Relaxed structures: Y3MoO6

In Y3MoO6, every Y atom was replaced by Gd, Dy or Lu. Each began in the structure of Y3MoO6, and the atoms and the lattice relaxed within its symmetry.

Y3MoO6 (R-3), spin-polarized, relaxed in PBEsol:
{"group": "R-3", "cell": {"a": 9.429, "c": 10.78}, "sites": [["Mo", "3a", 0, 0, 0], ["Mo", "3b", 0, 0, 0.5], ["O", "18f", 0.0275, 0.2111, 0.4039], ["O", "18f", 0.0283, 0.1869, 0.8794], ["Y", "18f", 0.042, 0.2666, 0.2034]]}

Lu3MoO6 (R-3), held on the lattice of Y3MoO6, spin-polarized, relaxed in PBEsol:
{"group": "R-3", "cell": {"a": 9.428, "c": 10.78}, "sites": [["Lu", "18f", 0.0415, 0.2659, 0.2047], ["Mo", "3a", 0, 0, 0], ["Mo", "3b", 0, 0, 0.5], ["O", "18f", 0.0278, 0.2145, 0.4044], ["O", "18f", 0.0279, 0.1857, 0.8749]]}
